Relaxed structures from a DFT study of Hf on Al's site in AlAs (F-43m)

They can include metastable forms and reference structures, such as a clean host or a free molecule. Learned potentials proposed many of the starting structures, and made any amorphous part.

A periodic cell (Al26As27Hf, charge -1), relaxed in r2SCAN:
54
Lattice="-8.5181 0 8.5181 0 8.5181 8.5181 -8.5181 8.5181 0" pbc="T T T"
Al -2.865 2.881 0.036
Al -0.016 2.883 2.887
Al -5.644 8.512 2.873
As -7.1 7.094 4.243
As -9.936 9.934 4.239
As -4.253 4.256 4.265
Al -8.488 2.885 5.647
Al -11.358 5.697 5.676
Al -5.666 5.692 5.68
Al -8.515 8.52 5.667
Al -2.839 8.511 5.679
Al -11.365 11.311 5.669
Al -8.507 14.16 5.723
As -7.087 4.291 7.1
As -9.936 7.117 7.099
As -4.232 7.092 7.117
As -12.797 9.934 7.098
As -7.081 9.931 7.093
As -9.941 12.728 7.094
Hf -8.496 0.212 8.538
Al -5.636 2.881 8.498
Al -8.514 5.697 8.522
Al -11.368 8.52 8.52
Al -5.657 8.521 8.529
Al -8.511 11.332 8.525
Al -11.319 14.155 8.525
Al -5.7 14.156 8.525
As -12.789 7.093 9.938
As -7.091 7.117 9.945
As -9.902 15.565 9.906
As -9.932 4.291 9.952
As -9.944 9.931 9.954
As -4.231 9.936 9.951
As -7.084 12.733 9.953
As -12.767 12.808 9.951
As -15.482 10.103 10.075
Al -8.514 14.161 11.33
Al -11.31 16.981 11.324
Al -11.353 5.693 11.373
Al -8.508 8.522 11.379
Al -5.661 11.316 11.378
Al -11.349 11.37 11.364
Al -14.187 14.215 11.369
As -9.916 7.093 12.809
As -12.759 9.943 12.795
As -7.088 9.937 12.806
As -15.6 12.811 12.793
As -9.94 12.813 12.778
As -12.773 15.651 12.781
Al -14.187 11.371 14.207
Al -14.234 16.981 14.241
As -10.035 10.098 15.515
As -12.768 12.808 15.618
As -15.638 15.563 15.662

A periodic cell (Al26As27Hf, charge -1, atomic moments summing to 0.9 μB), relaxed in r2SCAN:
54
Lattice="-8.5181 0 8.5181 0 8.5181 8.5181 -8.5181 8.5181 0" pbc="T T T"
Al -2.86 2.859 0.007
Al -5.7 8.523 2.854
Al -8.516 11.363 2.869
As -4.26 4.262 4.263
As -7.105 7.092 4.264
As -9.944 9.94 4.263
Al -8.51 2.873 5.654
Al -11.359 5.678 5.682
Al -5.677 5.683 5.691
Al -8.519 8.518 5.678
Al -2.87 8.517 5.667
Al -11.365 11.345 5.686
Al -5.678 11.358 5.68
Al -8.52 14.155 5.675
As -7.093 4.266 7.104
As -9.941 7.106 7.106
As -4.245 7.091 7.111
As -12.797 9.94 7.099
As -7.096 9.938 7.105
As -9.947 12.77 7.101
Al -8.517 5.679 8.524
Al -11.376 8.518 8.522
Al -5.664 8.518 8.524
Al -14.185 11.374 8.539
Al -8.521 11.357 8.524
Al -5.685 14.165 8.523
Al -11.335 14.194 8.553
As -9.938 4.262 9.949
As -12.799 7.099 9.942
As -7.096 7.108 9.941
As -9.944 9.935 9.943
As -4.239 9.936 9.949
As -12.773 12.789 9.942
As -15.569 10.019 10.005
As -7.097 12.767 9.951
As -9.913 15.578 9.954
Al -11.32 17.001 11.341
Al -11.36 5.686 11.359
Al -8.519 8.518 11.37
Al -5.672 11.339 11.363
Al -11.365 11.359 11.363
Al -14.189 14.2 11.359
Al -8.534 14.182 11.366
As -9.939 7.096 12.793
As -12.79 9.937 12.767
As -7.093 9.938 12.789
As -15.608 12.782 12.769
As -9.95 12.784 12.778
As -12.754 15.628 12.759
Al -14.177 17.009 14.181
As -10.041 10.057 15.505
As -15.547 15.522 15.538
As -12.776 12.784 15.62
Hf -8.502 8.564 16.948

A periodic cell (Al26As27Hf, charge -3), relaxed in r2SCAN:
54
Lattice="-8.5181 0 8.5181 0 8.5181 8.5181 -8.5181 8.5181 0" pbc="T T T"
Al -6.209 8.001 2.317
Al -5.677 2.839 2.843
Al -0.106 2.865 2.919
As -4.238 4.263 4.278
As -7.148 7.017 4.333
As -9.977 9.904 4.275
Al -5.644 5.695 5.715
Al -8.529 8.491 5.69
Al -11.32 11.342 5.697
As -12.734 9.907 7.038
As -7.091 4.277 7.07
As -9.953 7.053 7.08
As -4.199 7.118 7.114
As -7.086 9.93 7.086
As -9.913 12.792 7.119
Al -5.718 2.732 8.39
Al -8.513 5.654 8.517
Al -11.337 8.496 8.496
Al -5.665 8.503 8.517
Al -8.504 11.344 8.53
Al -11.314 14.203 8.575
Hf -16.583 8.923 8.949
As -12.7 7.034 9.891
As -7.09 7.077 9.948
As -9.946 9.93 9.948
As -4.245 9.94 9.945
As -12.78 12.724 9.855
As -7.091 12.792 9.939
As -9.867 15.653 9.882
As -9.965 4.278 9.952
As -15.214 10.421 10.433
Al -14.197 14.096 11.339
Al -8.566 14.206 11.342
Al -11.327 16.962 11.32
Al -11.326 5.704 11.397
Al -8.513 8.51 11.375
Al -11.458 11.278 11.397
As -12.86 9.763 12.693
As -9.965 12.721 12.741
As -12.789 15.583 12.742
As -9.921 7.127 12.841
As -7.086 9.942 12.796
As -15.657 12.796 12.841
Al -14.143 11.276 14.105
Al -11.345 8.636 14.214
Al -8.55 11.349 14.224
Al -11.376 14.128 14.163
Al -14.208 16.969 14.218
Al -16.979 14.248 14.278
As -12.802 12.732 15.586
As -9.872 9.931 15.693
As -15.627 15.672 15.69
Al -11.341 11.355 17.002
Al -14.198 14.208 16.991

A periodic cell (Al26As27Hf, charge -3, atomic moments summing to 0.8 μB), relaxed in r2SCAN:
54
Lattice="-8.5181 0 8.5181 0 8.5181 8.5181 -8.5181 8.5181 0" pbc="T T T"
Al -6.245 7.902 2.279
Al -5.674 2.848 2.842
Al -0.085 2.798 2.806
As -4.236 4.269 4.282
As -9.968 9.914 4.281
As -7.143 7.022 4.358
Al -5.647 5.693 5.729
Al -8.521 8.507 5.7
Al -11.324 11.356 5.712
As -7.11 4.274 7.074
As -9.957 7.077 7.081
As -4.2 7.134 7.105
As -12.755 9.915 7.069
As -7.082 9.95 7.09
As -9.91 12.813 7.125
Al -5.722 2.789 8.432
Al -8.523 5.677 8.513
Al -11.338 8.508 8.516
Al -5.665 8.514 8.515
Al -8.5 11.358 8.536
Al -11.331 14.229 8.571
Hf -16.608 8.814 8.942
As -9.961 4.274 9.929
As -12.682 7.026 9.898
As -7.093 7.089 9.943
As -4.247 9.945 9.946
As -12.769 12.748 9.875
As -7.087 12.799 9.948
As -9.918 15.645 9.94
As -9.947 9.949 9.954
As -15.149 10.318 10.414
Al -14.21 14.114 11.343
Al -11.353 16.989 11.345
Al -11.308 5.695 11.39
Al -8.52 8.514 11.371
Al -11.451 11.29 11.42
Al -8.55 14.22 11.355
As -12.852 9.774 12.702
As -9.929 7.134 12.837
As -7.088 9.946 12.788
As -9.957 12.737 12.753
As -15.674 12.751 12.79
As -12.794 15.581 12.757
Al -14.133 11.289 14.105
Al -11.333 8.668 14.219
Al -8.566 11.329 14.221
Al -11.376 14.134 14.177
Al -16.98 14.232 14.225
Al -14.205 16.99 14.198
As -12.799 12.737 15.599
As -15.608 15.647 15.633
As -9.85 9.915 15.702
Al -11.33 11.33 16.988
Al -14.196 14.22 17.005

A periodic cell (Al26As27Hf, charge -2, atomic moments summing to 0.4 μB), relaxed in r2SCAN:
54
Lattice="-8.5181 0 8.5181 0 8.5181 8.5181 -8.5181 8.5181 0" pbc="T T T"
Al -2.859 2.873 0.018
Al -5.664 8.497 2.863
Al -8.517 11.389 2.878
As -9.928 9.934 4.243
As -4.249 4.261 4.262
As -7.096 7.09 4.255
Al -8.489 2.876 5.65
Al -11.35 5.678 5.679
Al -5.665 5.69 5.688
Al -8.505 8.519 5.674
Al -2.822 8.488 5.688
Al -11.359 11.316 5.67
Al -8.504 14.17 5.707
As -7.081 4.274 7.1
As -9.931 7.114 7.103
As -4.23 7.085 7.116
As -12.793 9.936 7.097
As -7.076 9.939 7.096
As -9.938 12.747 7.091
Hf -8.501 0.214 8.505
Al -8.507 5.682 8.52
Al -11.363 8.521 8.522
Al -5.652 8.518 8.524
Al -8.505 11.347 8.525
Al -14.16 11.388 8.517
Al -11.31 14.176 8.536
Al -5.705 14.179 8.523
As -9.928 4.273 9.947
As -12.785 7.094 9.934
As -7.085 7.112 9.942
As -4.223 9.933 9.949
As -12.757 12.797 9.948
As -9.884 15.573 9.908
As -9.938 9.939 9.951
As -7.081 12.755 9.957
As -15.482 10.073 10.08
Al -8.514 14.186 11.338
Al -11.3 16.974 11.325
Al -11.348 5.689 11.358
Al -8.507 8.52 11.371
Al -5.656 11.318 11.369
Al -11.351 11.363 11.379
Al -14.18 14.198 11.364
As -9.916 7.087 12.792
As -12.754 9.922 12.791
As -7.083 9.937 12.797
As -15.594 12.801 12.787
As -9.931 12.804 12.776
As -12.763 15.64 12.778
Al -14.171 11.363 14.195
Al -14.222 16.981 14.229
As -10.055 10.094 15.485
As -12.773 12.807 15.621
As -15.631 15.56 15.632

A periodic cell (Al26As27Hf, charge -2, atomic moments summing to 1.1 μB), relaxed in r2SCAN:
54
Lattice="-8.5181 0 8.5181 0 8.5181 8.5181 -8.5181 8.5181 0" pbc="T T T"
Al -5.665 2.833 2.854
Al -8.51 5.684 2.859
Al -11.341 8.5 2.87
As -4.247 4.278 4.27
As -7.087 7.107 4.272
As -9.928 9.95 4.27
Al -8.492 2.87 5.668
Al -11.346 5.669 5.692
Al -5.671 5.693 5.706
Al -14.179 8.497 5.698
Al -8.502 8.527 5.689
Al -2.838 8.488 5.672
Al -11.344 11.362 5.693
As -7.072 4.258 7.115
As -9.924 7.105 7.113
As -4.242 7.099 7.122
As -12.77 9.95 7.104
As -7.08 9.957 7.108
As -9.927 12.793 7.104
Al -11.375 2.88 8.539
Al -14.192 5.692 8.517
Al -8.501 5.671 8.534
Al -11.352 8.528 8.53
Al -5.659 8.529 8.53
Al -8.504 11.377 8.53
Al -11.322 14.205 8.548
Al -14.181 11.344 8.562
As -12.772 7.109 9.944
As -7.084 7.111 9.948
As -12.768 12.787 9.942
As -9.923 4.259 9.963
As -4.233 9.946 9.959
As -15.588 9.958 9.968
As -9.929 9.957 9.95
As -7.08 12.795 9.957
As -9.96 15.569 10.015
Al -11.337 5.696 11.36
Al -14.207 8.529 11.35
Al -8.505 8.529 11.369
Al -16.995 11.342 11.371
Al -11.36 11.366 11.38
Al -14.183 14.19 11.368
As -9.914 7.1 12.782
As -12.78 9.925 12.771
As -7.078 9.944 12.799
As -15.608 12.785 12.778
As -9.922 12.79 12.783
As -12.769 15.623 12.791
Al -14.174 11.366 14.189
Al -17.005 14.206 14.217
As -10.093 10.104 15.463
As -12.78 12.795 15.63
As -15.565 15.574 15.592
Hf -8.636 8.57 16.931

A periodic cell (Al26As27Hf, atomic moments summing to 0.5 μB), relaxed in r2SCAN:
54
Lattice="-8.5181 0 8.5181 0 8.5181 8.5181 -8.5181 8.5181 0" pbc="T T T"
Al -2.857 2.877 0.022
Al -5.667 5.651 0.016
Al -5.668 2.828 2.855
Al -0.001 2.88 2.878
Al -11.359 8.507 2.851
As -4.252 4.264 4.266
As -7.093 7.104 4.256
As -9.93 9.943 4.253
Al -8.502 2.88 5.657
Al -11.349 5.693 5.686
Al -5.67 5.689 5.681
Al -14.185 8.506 5.678
Al -8.509 8.525 5.676
Al -2.855 8.517 5.666
Al -11.356 11.344 5.677
Al -8.518 14.177 5.693
As -7.091 4.28 7.104
As -9.931 7.117 7.103
As -4.246 7.1 7.106
As -12.78 9.944 7.103
As -7.084 9.939 7.101
As -9.933 12.757 7.102
Hf -8.502 0.064 8.532
Al -5.642 2.879 8.512
Al -8.51 5.698 8.526
Al -11.359 8.524 8.525
Al -5.663 8.523 8.526
Al -8.51 11.344 8.525
Al -11.352 14.169 8.514
As -9.929 4.28 9.949
As -12.775 7.102 9.944
As -7.09 7.116 9.948
As -4.245 9.947 9.947
As -7.09 12.761 9.947
As -9.936 9.939 9.95
As -15.515 10.044 10.039
As -12.766 12.795 9.951
As -9.979 15.562 9.975
Al -11.351 5.69 11.37
Al -5.672 5.691 11.365
Al -14.155 8.518 11.396
Al -8.512 8.524 11.374
Al -11.348 11.365 11.364
Al -8.505 14.18 11.358
As -9.927 7.102 12.796
As -7.093 9.945 12.795
As -12.764 9.954 12.79
As -15.602 12.799 12.795
As -9.936 12.8 12.777
As -12.77 15.627 12.784
Al -14.187 11.365 14.208
As -10.014 10.04 15.541
As -12.768 12.794 15.619
As -15.563 15.559 15.59

A periodic cell (Al63As64Hf, charge +1), relaxed in r2SCAN:
128
Lattice="-11.3574 0 11.3574 0 11.3574 11.3574 -11.3574 11.3574 0" pbc="T T T"
Al -2.873 2.874 0.023
Al -5.677 5.676 0.01
Al -8.475 8.477 0.021
Al -5.685 2.846 2.846
Al -8.512 5.674 2.845
Al -2.845 5.687 2.845
Al -5.672 8.513 2.844
Al -2.881 0.022 2.88
Al -0.022 2.876 2.874
Al -11.338 8.477 2.882
Al -8.482 11.337 2.875
As -4.26 4.264 4.26
As -7.099 7.102 4.259
As -9.939 9.94 4.268
As -12.777 12.779 4.268
Al -5.679 0.008 5.678
Al -8.512 2.846 5.673
Al -2.846 2.846 5.684
Al -11.349 5.675 5.68
Al -5.679 5.682 5.678
Al -0.009 5.676 5.678
Al -14.196 8.517 5.688
Al -8.514 8.513 5.685
Al -2.844 8.513 5.671
Al -5.678 11.347 5.679
Al -11.358 11.358 5.693
Al -8.52 14.194 5.684
As -7.098 4.264 7.097
As -9.94 7.1 7.099
As -4.26 7.102 7.098
As -12.779 9.939 7.101
As -7.101 9.939 7.1
As -15.616 12.779 7.098
As -9.938 12.781 7.102
As -12.779 15.617 7.099
Al -8.477 0.022 8.476
Al -5.673 2.846 8.51
Al -11.336 2.873 8.484
Al -14.194 5.682 8.521
Al -8.513 5.686 8.512
Al -2.846 5.674 8.511
Al -17.027 8.517 8.519
Al -11.356 8.521 8.519
Al -5.686 8.513 8.513
Al -0.02 8.477 8.475
Al -2.874 11.336 8.484
Al -14.196 11.361 8.519
Al -8.521 11.356 8.52
Al -11.361 14.197 8.519
Al -5.683 14.194 8.52
Al -8.517 17.026 8.517
As -9.939 4.27 9.937
As -12.778 7.103 9.936
As -7.1 7.1 9.938
As -15.614 9.939 9.936
As -9.939 9.941 9.938
As -4.27 9.94 9.938
As -18.447 12.779 9.937
As -12.777 12.779 9.937
As -7.103 12.781 9.937
As -15.616 15.617 9.935
As -9.937 15.615 9.936
As -12.777 18.448 9.937
Al -8.483 2.876 11.334
Al -5.68 5.676 11.347
Al -2.882 8.477 11.336
Al -11.358 5.693 11.357
Al -14.195 8.521 11.359
Al -8.52 8.521 11.355
Al -17.022 11.358 11.357
Al -11.358 11.359 11.357
Al -5.694 11.358 11.357
Al -14.195 14.197 11.354
Al -8.52 14.197 11.36
Al -11.358 17.022 11.357
Hf -11.354 22.69 11.361
As -12.777 4.271 12.777
As -15.615 7.101 12.776
As -9.937 7.103 12.777
As -18.446 9.94 12.776
As -12.777 9.941 12.776
As -7.102 9.939 12.778
As -21.24 12.838 12.831
As -15.613 12.781 12.777
As -9.938 12.779 12.777
As -4.269 12.778 12.777
As -18.446 15.626 12.781
As -12.779 15.615 12.778
As -7.1 15.617 12.779
As -15.63 18.442 12.783
As -9.939 18.448 12.777
As -12.851 21.227 12.848
Al -8.521 5.683 14.193
Al -11.36 8.521 14.195
Al -5.688 8.518 14.195
Al -14.195 11.356 14.194
Al -8.52 11.361 14.195
Al -17.032 14.194 14.195
Al -11.355 14.197 14.195
Al -14.198 17.026 14.197
As -12.776 7.1 15.615
As -15.614 9.939 15.614
As -9.937 9.939 15.613
As -18.446 12.781 15.626
As -12.778 12.781 15.612
As -7.099 12.778 15.616
As -21.291 15.626 15.626
As -15.619 15.614 15.619
As -9.936 15.617 15.615
As -12.784 18.442 15.629
As -18.457 18.453 15.615
As -15.63 21.287 15.629
Al -8.519 8.518 17.026
Al -11.358 11.358 17.021
Al -14.195 14.193 17.032
Al -17.037 17.035 17.036
As -12.777 9.94 18.446
As -15.626 12.781 18.447
As -9.938 12.779 18.446
As -12.782 15.625 18.447
As -21.288 18.442 18.443
As -18.443 21.288 18.443
As -18.453 15.614 18.454
As -15.616 18.452 18.457
As -12.829 12.832 21.244
As -21.223 21.227 21.223
As -15.625 15.625 21.292
As -18.442 18.442 21.289

A periodic cell (Al63As64Hf, atomic moments summing to 0.5 μB), relaxed in r2SCAN:
128
Lattice="-11.3574 0 11.3574 0 11.3574 11.3574 -11.3574 11.3574 0" pbc="T T T"
Al -2.879 2.867 0.013
Al -5.681 5.681 0.003
Al -5.683 2.839 2.842
Al -2.84 5.678 2.843
Al -5.677 8.514 2.841
Al -0.011 2.865 2.876
Al -8.473 11.345 2.882
As -4.26 4.258 4.259
As -7.099 7.096 4.259
As -9.941 9.934 4.259
As -12.784 12.774 4.26
Al -5.679 0 5.679
Al -2.84 2.838 5.679
Al -11.358 5.683 5.673
Al -5.68 5.675 5.679
Al -14.199 8.518 5.681
Al -8.518 8.514 5.679
Al -2.839 8.513 5.679
Al -11.36 11.355 5.678
Al -5.678 11.355 5.68
Al -8.518 14.195 5.685
Al -11.357 17.039 5.685
As -7.1 4.258 7.098
As -9.938 7.098 7.097
As -4.26 7.096 7.098
As -12.779 9.939 7.098
As -7.097 9.936 7.096
As -15.619 12.78 7.095
As -9.939 12.773 7.098
As -12.776 15.616 7.098
Al -5.676 2.839 8.516
Al -11.347 2.865 8.483
Al -14.197 5.682 8.519
Al -8.518 5.679 8.515
Al -17.03 8.517 8.515
Al -11.357 8.518 8.516
Al -5.682 8.513 8.517
Al -2.881 11.344 8.479
Al -14.2 11.359 8.515
Al -8.517 11.354 8.517
Al -11.358 14.193 8.517
Al -5.685 14.195 8.52
Al -14.197 17.031 8.518
Al -8.519 17.035 8.521
Al -11.358 19.853 8.512
As -9.938 4.26 9.938
As -12.777 7.101 9.939
As -7.1 7.097 9.937
As -15.615 9.939 9.936
As -9.938 9.938 9.937
As -4.263 9.931 9.941
As -18.451 12.776 9.929
As -12.778 12.775 9.937
As -7.098 12.773 9.939
As -15.617 15.616 9.938
As -9.938 15.613 9.937
As -12.776 18.449 9.939
Al -8.478 2.866 11.346
Hf -11.355 0.07 11.359
Al -11.357 5.681 11.358
Al -5.677 5.68 11.356
Al -14.199 8.518 11.358
Al -8.517 8.518 11.357
Al -17.037 11.355 11.355
Al -11.358 11.355 11.358
Al -5.679 11.354 11.361
Al -14.198 14.193 11.357
Al -8.518 14.193 11.358
Al -11.358 17.027 11.357
Al -14.212 19.845 11.358
Al -8.503 19.846 11.357
As -12.777 4.26 12.778
As -15.615 7.097 12.779
As -9.939 7.101 12.777
As -18.452 9.932 12.775
As -12.778 9.938 12.779
As -7.1 9.939 12.779
As -15.617 12.773 12.776
As -9.938 12.775 12.778
As -4.265 12.776 12.786
As -18.44 15.631 12.782
As -12.778 15.613 12.777
As -7.099 15.616 12.776
As -15.631 18.449 12.782
As -9.94 18.449 12.776
As -12.832 21.246 12.819
As -21.195 12.86 12.875
Al -8.518 5.682 14.197
Al -11.358 8.518 14.2
Al -5.685 8.516 14.2
Al -14.198 11.354 14.199
Al -8.516 11.358 14.2
Al -17.029 14.196 14.197
Al -11.358 14.193 14.198
Al -14.196 17.036 14.195
Al -8.519 17.03 14.197
Al -11.358 19.855 14.203
Al -14.223 22.699 14.222
As -12.777 7.097 15.619
As -15.618 9.936 15.62
As -9.937 9.939 15.617
As -18.436 12.785 15.635
As -12.776 12.773 15.618
As -7.098 12.78 15.62
As -21.291 15.63 15.631
As -15.615 15.619 15.617
As -9.94 15.616 15.617
As -18.458 18.454 15.617
As -12.781 18.454 15.622
As -15.637 21.291 15.634
Al -8.516 8.517 17.034
Al -11.355 11.355 17.038
Al -14.196 14.195 17.032
Al -8.519 14.196 17.036
Al -17.036 17.036 17.037
As -15.634 12.784 18.441
As -12.781 15.631 18.442
As -18.437 21.291 18.438
As -12.775 9.933 18.456
As -9.932 12.774 18.455
As -18.457 15.619 18.457
As -21.292 18.453 18.451
As -15.614 18.455 18.455
Al -19.849 22.699 19.851
As -12.875 12.86 21.202
As -15.632 15.631 21.292
As -18.442 18.45 21.291
As -21.242 21.245 21.251

A periodic cell (Al26As27Hf, charge +1), relaxed in r2SCAN:
54
Lattice="-8.5181 0 8.5181 0 8.5181 8.5181 -8.5181 8.5181 0" pbc="T T T"
Al -2.855 2.858 0.027
Al -5.635 5.641 0.019
Al -2.848 5.676 2.848
Al -2.869 0.044 2.866
Al -0.027 2.861 2.857
Al -8.501 5.643 2.881
Al -5.652 8.515 2.865
As -4.259 4.248 4.26
As -7.096 7.106 4.259
As -9.932 9.94 4.271
Al -5.651 0.044 5.65
Al -0.02 5.642 5.635
Al -8.492 2.857 5.663
Al -11.354 5.688 5.681
Al -5.671 5.678 5.668
Al -8.518 8.511 5.687
Al -2.861 8.515 5.656
Al -11.348 11.361 5.684
Al -5.686 11.352 5.686
As -7.095 4.276 7.091
As -9.937 7.095 7.099
As -4.263 7.106 7.092
As -12.761 9.94 7.101
As -7.098 9.934 7.098
As -9.927 12.782 7.107
Al -5.66 2.861 8.485
Al -2.882 5.643 8.492
Al -8.518 5.681 8.518
Al -11.348 8.51 8.518
Al -5.687 8.51 8.518
Al -8.518 11.342 8.519
Hf -8.506 16.966 8.526
As -9.943 4.275 9.942
As -12.775 7.105 9.942
As -7.099 7.095 9.937
As -9.938 9.934 9.938
As -4.274 9.942 9.933
As -12.79 12.766 9.941
As -7.108 12.784 9.928
As -15.578 9.998 9.971
As -10.024 15.549 10.014
Al -8.517 8.511 11.349
Al -11.35 11.353 11.349
Al -5.68 5.687 11.354
Al -5.686 11.363 11.351
As -9.942 7.105 12.774
As -7.103 9.942 12.762
As -12.774 9.961 12.779
As -15.608 12.767 12.763
As -9.945 12.765 12.791
As -12.777 15.631 12.777
As -15.534 15.547 15.532
As -9.966 9.986 15.59
As -12.761 12.765 15.608

A periodic cell (Al26As27Hf, net moment 1 μB), relaxed in HSE06:
54
Lattice="-8.5181 0 8.5181 0 8.5181 8.5181 -8.5181 8.5181 0" pbc="T T T"
Al -2.863 2.859 0.015
Al -2.836 5.679 2.843
Al -0.007 2.867 2.872
Al -5.643 8.511 2.869
As -7.1 7.098 4.249
As -4.259 4.258 4.258
As -9.937 9.936 4.251
Al -8.509 2.865 5.649
Al -11.353 5.684 5.676
Al -5.681 5.678 5.673
Al -8.516 8.517 5.672
Al -2.866 8.51 5.657
Al -11.359 11.345 5.671
Al -5.678 11.356 5.684
Al -8.525 14.175 5.683
As -7.1 4.266 7.095
As -9.936 7.104 7.096
As -4.261 7.093 7.096
As -12.778 9.94 7.096
As -7.096 9.935 7.095
As -9.94 12.762 7.097
Hf -8.509 0.049 8.522
Al -5.651 2.864 8.504
Al -8.516 5.684 8.517
Al -11.36 8.516 8.515
Al -5.675 8.516 8.518
Al -8.517 11.347 8.517
Al -11.369 14.164 8.508
Al -5.663 14.162 8.524
As -9.934 4.267 9.939
As -12.775 7.095 9.938
As -7.098 7.104 9.94
As -9.941 9.936 9.938
As -4.26 9.938 9.943
As -12.778 12.781 9.941
As -7.096 12.764 9.938
As -15.526 10.029 10.03
As -9.994 15.556 9.968
Al -5.68 5.681 11.357
Al -8.519 8.518 11.361
Al -5.678 11.346 11.364
Al -11.354 11.358 11.353
Al -8.513 14.176 11.353
Al -11.367 17.022 11.366
As -9.934 7.098 12.785
As -12.771 9.949 12.78
As -7.098 9.935 12.783
As -15.61 12.79 12.787
As -9.942 12.789 12.769
As -12.778 15.62 12.777
Al -14.185 17.024 14.188
As -10.018 10.023 15.532
As -12.768 12.781 15.61
As -15.561 15.552 15.581

A periodic cell (Al26As27Hf, charge -1, net moment 2 μB), relaxed in HSE06:
54
Lattice="-8.5181 0 8.5181 0 8.5181 8.5181 -8.5181 8.5181 0" pbc="T T T"
Al -2.865 2.864 0.014
Al -2.847 5.686 2.843
Al -5.694 8.515 2.855
Al -8.523 11.368 2.872
As -4.263 4.26 4.266
As -7.113 7.094 4.263
As -9.943 9.931 4.261
Al -8.503 2.862 5.663
Al -5.674 5.694 5.688
Al -8.521 8.515 5.684
Al -2.869 8.511 5.663
Al -11.359 11.344 5.684
Al -8.523 14.15 5.677
As -7.089 4.275 7.097
As -9.944 7.101 7.105
As -4.246 7.096 7.12
As -12.788 9.939 7.099
As -7.091 9.939 7.099
As -9.945 12.764 7.11
Hf -8.487 0.075 8.418
Al -8.515 5.681 8.521
Al -11.368 8.519 8.521
Al -5.672 8.516 8.527
Al -8.518 11.348 8.524
Al -14.192 11.367 8.527
Al -5.682 14.154 8.526
Al -11.338 14.19 8.555
As -9.938 4.273 9.949
As -12.795 7.099 9.935
As -7.097 7.103 9.947
As -9.947 9.94 9.948
As -4.239 9.925 9.947
As -12.782 12.78 9.932
As -9.913 15.575 9.947
As -15.559 10.03 10.021
As -7.107 12.764 9.953
Al -11.321 16.992 11.341
Al -8.517 8.521 11.367
Al -5.669 11.34 11.355
Al -11.365 11.365 11.364
Al -14.184 14.2 11.359
Al -8.541 14.18 11.366
As -9.933 7.095 12.786
As -12.788 9.938 12.768
As -7.091 9.941 12.781
As -15.61 12.788 12.767
As -9.94 12.775 12.789
As -12.766 15.637 12.771
Al -14.195 11.364 14.195
Al -11.357 14.197 14.193
Al -14.19 17.017 14.192
As -10.059 10.067 15.501
As -15.545 15.508 15.542
As -12.771 12.787 15.615

A periodic cell (Al26As27Hf, charge -3, net moment 2 μB), relaxed in HSE06:
54
Lattice="-8.5181 0 8.5181 0 8.5181 8.5181 -8.5181 8.5181 0" pbc="T T T"
Al -6.263 7.886 2.261
Al -5.675 2.85 2.842
Al -0.073 2.815 2.824
As -4.238 4.265 4.28
As -9.965 9.91 4.267
As -7.143 7.024 4.361
Al -5.645 5.69 5.726
Al -8.519 8.514 5.7
Al -11.333 11.344 5.702
As -7.105 4.267 7.077
As -9.946 7.088 7.092
As -4.198 7.131 7.104
As -12.768 9.911 7.071
As -7.087 9.951 7.101
As -9.921 12.802 7.114
Al -5.702 2.808 8.445
Al -8.52 5.672 8.516
Al -11.338 8.515 8.519
Al -5.662 8.514 8.516
Al -8.497 11.373 8.539
Al -11.324 14.226 8.571
Hf -16.618 8.815 8.933
As -9.959 4.268 9.933
As -12.68 7.027 9.897
As -7.096 7.093 9.94
As -4.247 9.945 9.949
As -9.935 9.951 9.949
As -12.761 12.755 9.886
As -9.911 15.643 9.94
As -7.082 12.811 9.954
As -15.141 10.324 10.421
Al -14.215 14.116 11.338
Al -11.357 16.981 11.344
Al -11.311 5.691 11.392
Al -8.519 8.514 11.374
Al -11.45 11.28 11.419
Al -8.551 14.218 11.361
As -12.873 9.761 12.682
As -9.929 7.13 12.84
As -7.086 9.945 12.788
As -9.971 12.737 12.755
As -15.664 12.757 12.797
As -12.796 15.573 12.756
Al -14.134 11.28 14.106
Al -11.343 8.672 14.21
Al -8.566 11.335 14.212
Al -11.368 14.146 14.185
Al -16.98 14.228 14.232
Al -14.207 16.982 14.194
As -12.797 12.738 15.587
As -15.608 15.645 15.64
As -9.855 9.921 15.696
Al -11.339 11.335 16.988
Al -14.191 14.218 17.003

A periodic cell (Al26As27Hf, charge -2, net moment 3 μB), relaxed in HSE06:
54
Lattice="-8.5181 0 8.5181 0 8.5181 8.5181 -8.5181 8.5181 0" pbc="T T T"
Al -2.856 2.877 0.027
Al -5.668 2.837 2.85
Al -8.512 5.679 2.859
Al -11.335 8.497 2.86
As -4.245 4.276 4.271
As -7.09 7.111 4.268
As -9.928 9.945 4.271
Al -8.485 2.869 5.666
Al -11.35 5.671 5.688
Al -5.673 5.696 5.702
Al -14.184 8.493 5.703
Al -8.502 8.525 5.691
Al -2.831 8.484 5.68
Al -11.341 11.358 5.697
As -7.073 4.264 7.116
As -9.927 7.103 7.11
As -4.245 7.099 7.125
As -12.769 9.946 7.107
As -7.076 9.957 7.104
As -9.923 12.791 7.109
Al -14.19 5.687 8.517
Al -8.502 5.678 8.534
Al -11.348 8.525 8.53
Al -5.664 8.526 8.53
Al -8.504 11.369 8.53
Al -11.319 14.208 8.546
Al -14.183 11.344 8.557
As -12.774 7.113 9.943
As -12.769 12.788 9.934
As -9.921 4.264 9.963
As -7.08 7.107 9.953
As -4.24 9.942 9.961
As -15.583 9.969 9.974
As -9.933 9.958 9.955
As -7.086 12.794 9.951
As -9.955 15.562 10.012
Al -11.338 5.698 11.359
Al -14.209 8.531 11.351
Al -8.504 8.527 11.366
Al -17 11.342 11.371
Al -11.365 11.368 11.381
Al -14.177 14.187 11.371
As -9.91 7.1 12.782
As -12.773 9.921 12.778
As -7.074 9.939 12.794
As -15.614 12.786 12.775
As -9.924 12.785 12.789
As -12.768 15.634 12.788
Al -14.174 11.368 14.184
Al -17.008 14.206 14.223
As -10.1 10.121 15.455
As -12.772 12.79 15.63
As -15.564 15.566 15.596
Hf -8.639 8.591 16.93
